CdZnNI (R3m)

CdZnNI was derived from MgZnNCl (R3m; itself made from MgO by substitution) by replacing Cl by I, then replacing Mg by Cd.

Method
The geometry is from PBE (420 eV cutoff) under symmetry constraints. Values from the machine-learned potential SevenNet-0 and r2SCAN follow a separate relaxation.

Computing times, on virtual CPUs of a shared Intel Xeon (Granite Rapids) server
Method | k-points | One run
PBE | 13×13×13 | 93 s on 1 CPU
r2SCAN | 13×13×13 | 2.3 min on 1 CPU
SevenNet-0 | n/a | under 1 s on 1 CPU
One run is the wall time to compute the 4-atom cell from scratch, at fixed geometry with those k-points, plus any analysis of its bands, orbitals and charges, which differs between methods.

A machine-learned potential finds that this structure, once disturbed, distorts and gains at least 241 meV per atom. The formation energy's elemental references include the I2 molecule.

Structure
data_CdZnNI
_symmetry_space_group_name_H-M 'R3m'
_symmetry_Int_Tables_number 160
_cell_length_a 3.611
_cell_length_b 3.611
_cell_length_c 20.998
_cell_angle_alpha 90
_cell_angle_beta 90
_cell_angle_gamma 120
loop_
_atom_site_label
_atom_site_fract_x
_atom_site_fract_y
_atom_site_fract_z
N1 0 0 0.7627
Cd1 0 0 0.0264
I1 0 0 0.2552
Zn1 0 0 0.4557

Properties
Formation energy (eV/atom): PBE gives 0.239, SevenNet-0 gives 0.149, r2SCAN gives 0.114
Volume per atom (Å³): PBE gives 19.76, SevenNet-0 gives 21.16, r2SCAN gives 18.91

It has no band gap in PBE.

Stability
At 0 K, SevenNet-0 finds almost no stiffness against one strain. In PBE it is unstable against its elements.